Relaxed structures: Sr3CaF8

In Sr3CaF8, every F atom was replaced by H, Cl or Br. Each began in the structure of Sr3CaF8, and the atoms and the lattice relaxed within its symmetry.

Sr3CaF8 (I4/mmm), relaxed in HSE06 (our DFT code):
{"group": "I4/mmm", "cell": {"a": 5.729, "c": 11.447}, "sites": [["Ca", "2b", 0, 0, 0.5], ["F", "16m", 0.2434, 0.2434, 0.3779], ["Sr", "2a", 0, 0, 0], ["Sr", "4d", 0, 0.5, 0.25]]}

Sr3CaF8 (I4/mmm), relaxed in SOGGA (VASP):
{"group": "I4/mmm", "cell": {"a": 5.682, "c": 11.352}, "sites": [["Ca", "2b", 0, 0, 0.5], ["F", "16m", 0.2432, 0.2432, 0.3781], ["Sr", "2a", 0, 0, 0], ["Sr", "4d", 0, 0.5, 0.25]]}

Sr3CaF8 (I4/mmm), relaxed in r2SCAN+D3(BJ)-ATM (our DFT code):
{"group": "I4/mmm", "cell": {"a": 5.692, "c": 11.371}, "sites": [["Ca", "2b", 0, 0, 0.5], ["F", "16m", 0.2429, 0.2429, 0.3782], ["Sr", "2a", 0, 0, 0], ["Sr", "4d", 0, 0.5, 0.25]]}

Sr3CaF8 (I4/mmm), relaxed in HSE12s (our DFT code):
{"group": "I4/mmm", "cell": {"a": 5.698, "c": 11.386}, "sites": [["Ca", "2b", 0, 0, 0.5], ["F", "16m", 0.2433, 0.2433, 0.378], ["Sr", "2a", 0, 0, 0], ["Sr", "4d", 0, 0.5, 0.25]]}

Sr3CaF8 (I4/mmm), relaxed in LDA (SIESTA):
{"group": "I4/mmm", "cell": {"a": 5.596, "c": 11.177}, "sites": [["Ca", "2b", 0, 0, 0.5], ["F", "16m", 0.2426, 0.2426, 0.3783], ["Sr", "2a", 0, 0, 0], ["Sr", "4d", 0, 0.5, 0.25]]}

Sr3CaH8 (I4/mmm), relaxed in PBEsol (our DFT code):
{"group": "I4/mmm", "cell": {"a": 5.692, "c": 11.367}, "sites": [["Ca", "2b", 0, 0, 0.5], ["H", "16m", 0.2424, 0.2424, 0.3783], ["Sr", "2a", 0, 0, 0], ["Sr", "4d", 0, 0.5, 0.25]]}

Sr3CaH8 (I4/mmm), relaxed in r2SCAN (our DFT code):
{"group": "I4/mmm", "cell": {"a": 5.751, "c": 11.488}, "sites": [["Ca", "2b", 0, 0, 0.5], ["H", "16m", 0.2427, 0.2427, 0.3782], ["Sr", "2a", 0, 0, 0], ["Sr", "4d", 0, 0.5, 0.25]]}

Sr3CaH8 (I4/mmm), relaxed in SOGGA (VASP):
{"group": "I4/mmm", "cell": {"a": 5.69, "c": 11.363}, "sites": [["Ca", "2b", 0, 0, 0.5], ["H", "16m", 0.2424, 0.2424, 0.3783], ["Sr", "2a", 0, 0, 0], ["Sr", "4d", 0, 0.5, 0.25]]}

Sr3CaH8 (I4/mmm), relaxed in r2SCAN+D3(BJ)-ATM (our DFT code):
{"group": "I4/mmm", "cell": {"a": 5.726, "c": 11.437}, "sites": [["Ca", "2b", 0, 0, 0.5], ["H", "16m", 0.2426, 0.2426, 0.3783], ["Sr", "2a", 0, 0, 0], ["Sr", "4d", 0, 0.5, 0.25]]}

Sr3CaH8 (I4/mmm), relaxed in HSE12s (our DFT code):
{"group": "I4/mmm", "cell": {"a": 5.739, "c": 11.466}, "sites": [["Ca", "2b", 0, 0, 0.5], ["H", "16m", 0.243, 0.243, 0.3781], ["Sr", "2a", 0, 0, 0], ["Sr", "4d", 0, 0.5, 0.25]]}

Sr3CaH8 (I4/mmm), relaxed in LDA (SIESTA):
{"group": "I4/mmm", "cell": {"a": 5.639, "c": 11.257}, "sites": [["Ca", "2b", 0, 0, 0.5], ["H", "16m", 0.2421, 0.2421, 0.3785], ["Sr", "2a", 0, 0, 0], ["Sr", "4d", 0, 0.5, 0.25]]}

Sr3CaCl8 (I4/mmm), relaxed in PBEsol (our DFT code):
{"group": "I4/mmm", "cell": {"a": 6.84, "c": 13.674}, "sites": [["Ca", "2b", 0, 0, 0.5], ["Cl", "16m", 0.2453, 0.2453, 0.3771], ["Sr", "2a", 0, 0, 0], ["Sr", "4d", 0, 0.5, 0.25]]}

Sr3CaCl8 (I4/mmm), relaxed in r2SCAN (our DFT code):
{"group": "I4/mmm", "cell": {"a": 6.924, "c": 13.842}, "sites": [["Ca", "2b", 0, 0, 0.5], ["Cl", "16m", 0.2454, 0.2454, 0.3771], ["Sr", "2a", 0, 0, 0], ["Sr", "4d", 0, 0.5, 0.25]]}

Sr3CaCl8 (I4/mmm), relaxed in SOGGA (VASP):
{"group": "I4/mmm", "cell": {"a": 6.832, "c": 13.658}, "sites": [["Ca", "2b", 0, 0, 0.5], ["Cl", "16m", 0.2453, 0.2453, 0.3772], ["Sr", "2a", 0, 0, 0], ["Sr", "4d", 0, 0.5, 0.25]]}

Sr3CaCl8 (I4/mmm), relaxed in r2SCAN+D3(BJ)-ATM (our DFT code):
{"group": "I4/mmm", "cell": {"a": 6.892, "c": 13.777}, "sites": [["Ca", "2b", 0, 0, 0.5], ["Cl", "16m", 0.2454, 0.2454, 0.3771], ["Sr", "2a", 0, 0, 0], ["Sr", "4d", 0, 0.5, 0.25]]}

Sr3CaCl8 (I4/mmm), relaxed in HSE12s (our DFT code):
{"group": "I4/mmm", "cell": {"a": 6.92, "c": 13.835}, "sites": [["Ca", "2b", 0, 0, 0.5], ["Cl", "16m", 0.2456, 0.2456, 0.377], ["Sr", "2a", 0, 0, 0], ["Sr", "4d", 0, 0.5, 0.25]]}

Sr3CaCl8 (I4/mmm), relaxed in LDA (SIESTA):
{"group": "I4/mmm", "cell": {"a": 6.753, "c": 13.499}, "sites": [["Ca", "2b", 0, 0, 0.5], ["Cl", "16m", 0.2449, 0.2449, 0.3774], ["Sr", "2a", 0, 0, 0], ["Sr", "4d", 0, 0.5, 0.25]]}

Sr3CaBr8 (I4/mmm), relaxed in PBEsol (our DFT code):
{"group": "I4/mmm", "cell": {"a": 7.24, "c": 14.476}, "sites": [["Br", "16m", 0.2459, 0.2459, 0.3769], ["Ca", "2b", 0, 0, 0.5], ["Sr", "2a", 0, 0, 0], ["Sr", "4d", 0, 0.5, 0.25]]}

Sr3CaBr8 (I4/mmm), relaxed in r2SCAN (our DFT code):
{"group": "I4/mmm", "cell": {"a": 7.339, "c": 14.673}, "sites": [["Br", "16m", 0.2459, 0.2459, 0.3769], ["Ca", "2b", 0, 0, 0.5], ["Sr", "2a", 0, 0, 0], ["Sr", "4d", 0, 0.5, 0.25]]}

Sr3CaBr8 (I4/mmm), relaxed in SOGGA (VASP):
{"group": "I4/mmm", "cell": {"a": 7.228, "c": 14.451}, "sites": [["Br", "16m", 0.2458, 0.2458, 0.377], ["Ca", "2b", 0, 0, 0.5], ["Sr", "2a", 0, 0, 0], ["Sr", "4d", 0, 0.5, 0.25]]}

Sr3CaBr8 (I4/mmm), relaxed in r2SCAN+D3(BJ)-ATM (our DFT code):
{"group": "I4/mmm", "cell": {"a": 7.3, "c": 14.596}, "sites": [["Br", "16m", 0.2459, 0.2459, 0.3769], ["Ca", "2b", 0, 0, 0.5], ["Sr", "2a", 0, 0, 0], ["Sr", "4d", 0, 0.5, 0.25]]}

Sr3CaBr8 (I4/mmm), relaxed in HSE12s (our DFT code):
{"group": "I4/mmm", "cell": {"a": 7.336, "c": 14.667}, "sites": [["Br", "16m", 0.2461, 0.2461, 0.3768], ["Ca", "2b", 0, 0, 0.5], ["Sr", "2a", 0, 0, 0], ["Sr", "4d", 0, 0.5, 0.25]]}

Sr3CaBr8 (I4/mmm), relaxed in LDA (SIESTA):
{"group": "I4/mmm", "cell": {"a": 7.147, "c": 14.287}, "sites": [["Br", "16m", 0.2456, 0.2456, 0.377], ["Ca", "2b", 0, 0, 0.5], ["Sr", "2a", 0, 0, 0], ["Sr", "4d", 0, 0.5, 0.25]]}
